Relaxed structures: B2NP

A uniaxial stress strained B2NP along [001]. Positive strain is tensile. Indices refer to the conventional cell of the ordered crystal (P-4m2). The atoms and the rest of the lattice relaxed, so that the only stress is the imposed one.

B2NP (P-4m2), relaxed in optB88-vdW (SIESTA):
{"group": "P-4m2", "cell": {"a": 2.926, "c": 4.182}, "sites": [["B", "2g", 0, 0.5, 0.2922], ["N", "1d", 0, 0, 0.5], ["P", "1b", 0.5, 0.5, 0]]}

B2NP (P-4m2), +1.5% uniaxial strain along [001], relaxed in r2SCAN (VASP):
{"group": "P-4m2", "cell": {"a": 2.894, "c": 4.198}, "sites": [["B", "2g", 0, 0.5, 0.2912], ["N", "1d", 0, 0, 0.5], ["P", "1b", 0.5, 0.5, 0]]}

B2NP (P-4m2), +1.5% uniaxial strain along [001], relaxed in PBEsol (Quantum ESPRESSO):
{"group": "P-4m2", "cell": {"a": 2.877, "c": 4.196}, "sites": [["B", "2g", 0, 0.5, 0.2942], ["N", "1d", 0, 0, 0.5], ["P", "1b", 0.5, 0.5, 0]]}

B2NP (P-4m2), +1.5% uniaxial strain along [001], relaxed in PBE (ABINIT):
{"group": "P-4m2", "cell": {"a": 2.897, "c": 4.216}, "sites": [["B", "2g", 0, 0.5, 0.2925], ["N", "1d", 0, 0, 0.5], ["P", "1b", 0.5, 0.5, 0]]}

B2NP (P-4m2), +1.5% uniaxial strain along [001], relaxed in optB88-vdW (SIESTA):
{"group": "P-4m2", "cell": {"a": 2.917, "c": 4.245}, "sites": [["B", "2g", 0, 0.5, 0.2921], ["N", "1d", 0, 0, 0.5], ["P", "1b", 0.5, 0.5, 0]]}

B2NP (P-4m2), +3% uniaxial strain along [001], relaxed in r2SCAN (VASP):
{"group": "P-4m2", "cell": {"a": 2.887, "c": 4.26}, "sites": [["B", "2g", 0, 0.5, 0.2911], ["N", "1d", 0, 0, 0.5], ["P", "1b", 0.5, 0.5, 0]]}

B2NP (P-4m2), +3% uniaxial strain along [001], relaxed in PBEsol (Quantum ESPRESSO):
{"group": "P-4m2", "cell": {"a": 2.869, "c": 4.258}, "sites": [["B", "2g", 0, 0.5, 0.294], ["N", "1d", 0, 0, 0.5], ["P", "1b", 0.5, 0.5, 0]]}

B2NP (P-4m2), +3% uniaxial strain along [001], relaxed in PBE (ABINIT):
{"group": "P-4m2", "cell": {"a": 2.889, "c": 4.278}, "sites": [["B", "2g", 0, 0.5, 0.2923], ["N", "1d", 0, 0, 0.5], ["P", "1b", 0.5, 0.5, 0]]}

B2NP (P-4m2), +3% uniaxial strain along [001], relaxed in optB88-vdW (SIESTA):
{"group": "P-4m2", "cell": {"a": 2.91, "c": 4.308}, "sites": [["B", "2g", 0, 0.5, 0.2919], ["N", "1d", 0, 0, 0.5], ["P", "1b", 0.5, 0.5, 0]]}

B2NP (P-4m2), +4.5% uniaxial strain along [001], relaxed in r2SCAN (VASP):
{"group": "P-4m2", "cell": {"a": 2.88, "c": 4.322}, "sites": [["B", "2g", 0, 0.5, 0.2909], ["N", "1d", 0, 0, 0.5], ["P", "1b", 0.5, 0.5, 0]]}

B2NP (P-4m2), +4.5% uniaxial strain along [001], relaxed in PBEsol (Quantum ESPRESSO):
{"group": "P-4m2", "cell": {"a": 2.862, "c": 4.321}, "sites": [["B", "2g", 0, 0.5, 0.2938], ["N", "1d", 0, 0, 0.5], ["P", "1b", 0.5, 0.5, 0]]}

B2NP (P-4m2), +4.5% uniaxial strain along [001], relaxed in PBE (ABINIT):
{"group": "P-4m2", "cell": {"a": 2.883, "c": 4.341}, "sites": [["B", "2g", 0, 0.5, 0.2921], ["N", "1d", 0, 0, 0.5], ["P", "1b", 0.5, 0.5, 0]]}

B2NP (P-4m2), +4.5% uniaxial strain along [001], relaxed in optB88-vdW (SIESTA):
{"group": "P-4m2", "cell": {"a": 2.904, "c": 4.371}, "sites": [["B", "2g", 0, 0.5, 0.2917], ["N", "1d", 0, 0, 0.5], ["P", "1b", 0.5, 0.5, 0]]}

B2NP (P-4m2), +4.5% uniaxial strain along [001], other dimensions held, relaxed in r2SCAN (VASP):
{"group": "P-4m2", "cell": {"a": 2.902, "c": 4.322}, "sites": [["B", "2g", 0, 0.5, 0.2902], ["N", "1d", 0, 0, 0.5], ["P", "1b", 0.5, 0.5, 0]]}

B2NP (P-4m2), +4.5% uniaxial strain along [001], other dimensions held, relaxed in PBEsol (Quantum ESPRESSO):
{"group": "P-4m2", "cell": {"a": 2.886, "c": 4.321}, "sites": [["B", "2g", 0, 0.5, 0.2931], ["N", "1d", 0, 0, 0.5], ["P", "1b", 0.5, 0.5, 0]]}

B2NP (P-4m2), +4.5% uniaxial strain along [001], other dimensions held, relaxed in PBE (ABINIT):
{"group": "P-4m2", "cell": {"a": 2.905, "c": 4.341}, "sites": [["B", "2g", 0, 0.5, 0.2915], ["N", "1d", 0, 0, 0.5], ["P", "1b", 0.5, 0.5, 0]]}

B2NP (P-4m2), +4.5% uniaxial strain along [001], other dimensions held, relaxed in optB88-vdW (SIESTA):
{"group": "P-4m2", "cell": {"a": 2.926, "c": 4.371}, "sites": [["B", "2g", 0, 0.5, 0.2911], ["N", "1d", 0, 0, 0.5], ["P", "1b", 0.5, 0.5, 0]]}
